Trigonal Pd2In2Bi from first principles

This crystal was built from Ni2In2Bi (P3m1; itself made from Ni2In3 by substitution) by replacing Ni by Pd.

The geometry is from PBE (VASP, 500 eV cutoff) under symmetry constraints. Values from the machine-learned potential PET-OMat-S follow a separate relaxation.

Computing times, on virtual CPUs of a shared server
Method | k-points | One run
PBE (VASP) | 9×9×3 | 3.4 min on 2 CPUs
PET-OMat-S | n/a | under 1 s on 1 CPU
One run is the wall time to compute the 10-atom cell from scratch, at fixed geometry with those k-points, plus any analysis of its bands, orbitals and charges, which differs between methods.

The density of states is a broadened average over interpolated bands, and can be 20% or more from the value at the Fermi level itself.

data_Pd2In2Bi
_symmetry_space_group_name_H-M 'P3m1'
_symmetry_Int_Tables_number 156
_cell_length_a 4.661
_cell_length_b 4.661
_cell_length_c 11.931
_cell_angle_alpha 90
_cell_angle_beta 90
_cell_angle_gamma 120
loop_
_atom_site_label
_atom_site_fract_x
_atom_site_fract_y
_atom_site_fract_z
Pd1 0.6667 0.3333 0.4226
Pd2 0.3333 0.6667 0.107
Pd3 0.6667 0.3333 0.8994
Pd4 0.3333 0.6667 0.5678
In1 0.6667 0.3333 0.1869
In2 0.3333 0.6667 0.3335
In3 0.6667 0.3333 0.6598
In4 0 0 0.4972
Bi1 0 0 0.0113
Bi2 0.3333 0.6667 0.8145

Formation energy (eV/atom): PBE gives −0.330, PET-OMat-S gives −0.338
Volume per atom (Å³): PBE gives 22.44, PET-OMat-S gives 22.40
Bulk modulus (GPa): PET-OMat-S gives 76
Density of states at E_F (states/eV per atom): PBE gives 0.45

It has no band gap in PBE.

At 0 K, PET-OMat-S finds no imaginary vibration in a supercell of 40 atoms.